Relaxed structures: ZrNiGe

Films of ZrNiGe with (10-10) faces were cut to different thicknesses. Each has the bulk's composition, and bare surfaces. Indices refer to the conventional cell of the ordered crystal (P63mc). The in-plane lattice was held at the bulk's, and all atoms relaxed.

ZrNiGe (P63mc), relaxed in PBEsol:
{"group": "P6_3mc", "cell": {"a": 4.072, "c": 6.484}, "sites": [["Ge", "2b", "1/3", "2/3", 0.7656], ["Ni", "2b", "1/3", "2/3", 0.1722], ["Zr", "2a", 0, 0, 0.4998]]}

The (10-10) surface of ZrNiGe (P63mc), 3.5 Å film, relaxed in r2SCAN:
6
Lattice="4.0906 0 0 0 6.5731 0 0 0 15.3512" pbc="T T F"
Ni 0 2.285 6.616
Ge 0 4.687 6.562
Zr 2.045 0.012 7.349
Zr 2.045 3.298 8.002
Ni 0 5.572 8.735
Ge 0 1.4 8.79

The (10-10) surface of ZrNiGe (P63mc), 3.5 Å film, relaxed in PBEsol:
6
Lattice="4.0721 0 0 0 6.4836 0 0 0 15.3512" pbc="T T F"
Ge 0 4.629 6.522
Ni 0 2.221 6.634
Zr 2.036 0.038 7.358
Zr 2.036 3.28 7.993
Ni 0 5.463 8.717
Ge 0 1.388 8.829

The (10-10) surface of ZrNiGe (P63mc), 7.1 Å film, relaxed in r2SCAN:
12
Lattice="4.0906 0 0 0 6.5731 0 0 0 18.8779" pbc="T T F"
Ge 0 4.826 6.505
Ni 0 2.322 6.571
Zr 2.045 6.497 7.571
Zr 2.045 3.314 7.673
Ge 0 1.458 8.812
Ni 0 5.409 8.908
Ni 2.045 2.123 9.969
Ge 2.045 4.745 10.066
Zr 0 0.028 11.205
Zr 0 3.21 11.307
Ni 2.045 5.608 12.307
Ge 2.045 1.54 12.373

The (10-10) surface of ZrNiGe (P63mc), 7.1 Å film, relaxed in PBEsol:
12
Lattice="4.0721 0 0 0 6.4836 0 0 0 18.8779" pbc="T T F"
Ge 0 4.769 6.508
Ni 0 2.248 6.581
Zr 2.036 6.437 7.582
Zr 2.036 3.271 7.667
Ge 0 1.453 8.838
Ni 0 5.324 8.901
Ni 2.036 2.082 9.977
Ge 2.036 4.695 10.04
Zr 0 0.029 11.211
Zr 0 3.195 11.296
Ni 2.036 5.49 12.297
Ge 2.036 1.527 12.37

The (10-10) surface of ZrNiGe (P63mc), 10.6 Å film, relaxed in r2SCAN:
18
Lattice="4.0906 0 0 0 6.5731 0 0 0 22.4047" pbc="T T F"
Ge 0 4.819 6.505
Ni 0 2.318 6.597
Zr 2.045 6.513 7.494
Zr 2.045 3.328 7.715
Ge 0 1.409 8.819
Ni 0 5.464 8.909
Ni 2.045 2.099 10.017
Ge 2.045 4.872 10.021
Zr 0 3.274 11.116
Zr 0 6.561 11.289
Ge 2.045 1.586 12.384
Ni 2.045 5.385 12.388
Ni 0 2.178 13.496
Ge 0 4.695 13.585
Zr 2.045 0.041 14.69
Zr 2.045 3.226 14.91
Ni 0 5.605 15.808
Ge 0 1.533 15.9

The (10-10) surface of ZrNiGe (P63mc), 10.6 Å film, relaxed in PBEsol:
18
Lattice="4.0721 0 0 0 6.4836 0 0 0 22.4047" pbc="T T F"
Ge 0 4.759 6.52
Ni 0 2.254 6.614
Zr 2.036 6.455 7.511
Zr 2.036 3.289 7.732
Ge 0 1.396 8.845
Ni 0 5.376 8.911
Ni 2.036 2.037 10.023
Ge 2.036 4.826 10.021
Zr 0 3.239 11.107
Zr 0 6.481 11.298
Ge 2.036 1.584 12.384
Ni 2.036 5.279 12.382
Ni 0 2.134 13.494
Ge 0 4.638 13.56
Zr 2.036 0.047 14.673
Zr 2.036 3.214 14.894
Ni 0 5.495 15.791
Ge 0 1.518 15.885

The (10-10) surface of ZrNiGe (P63mc), 14.1 Å film, relaxed in r2SCAN:
24
Lattice="4.0906 0 0 0 6.5731 0 0 0 25.9314" pbc="T T F"
Ge 0 4.825 6.484
Ni 0 2.332 6.586
Zr 2.045 6.509 7.509
Zr 2.045 3.33 7.7
Ge 0 1.433 8.805
Ni 0 5.451 8.895
Ni 2.045 2.119 10.023
Ge 2.045 4.847 10.026
Zr 0 3.266 11.157
Zr 0 6.564 11.222
Ge 2.045 1.516 12.386
Ni 2.045 5.461 12.393
Ni 0 2.175 13.538
Ge 0 4.802 13.546
Zr 2.045 3.277 14.709
Zr 2.045 6.552 14.774
Ge 0 1.561 15.906
Ni 0 5.406 15.909
Ni 2.045 2.165 17.036
Ge 2.045 4.72 17.127
Zr 0 0.044 18.231
Zr 0 3.222 18.422
Ni 2.045 5.618 19.346
Ge 2.045 1.538 19.448

The (10-10) surface of ZrNiGe (P63mc), 14.1 Å film, relaxed in PBEsol:
24
Lattice="4.0721 0 0 0 6.4836 0 0 0 25.9314" pbc="T T F"
Ge 0 4.768 6.503
Ni 0 2.265 6.609
Zr 2.036 6.451 7.539
Zr 2.036 3.292 7.715
Ge 0 1.428 8.838
Ni 0 5.363 8.903
Ni 2.036 2.068 10.033
Ge 2.036 4.79 10.034
Zr 0 3.231 11.168
Zr 0 6.481 11.231
Ge 2.036 1.505 12.387
Ni 2.036 5.361 12.394
Ni 0 2.12 13.537
Ge 0 4.747 13.544
Zr 2.036 3.239 14.7
Zr 2.036 6.473 14.764
Ge 0 1.548 15.898
Ni 0 5.31 15.899
Ni 2.036 2.121 17.029
Ge 2.036 4.67 17.093
Zr 0 0.05 18.216
Zr 0 3.21 18.393
Ni 2.036 5.507 19.323
Ge 2.036 1.526 19.429
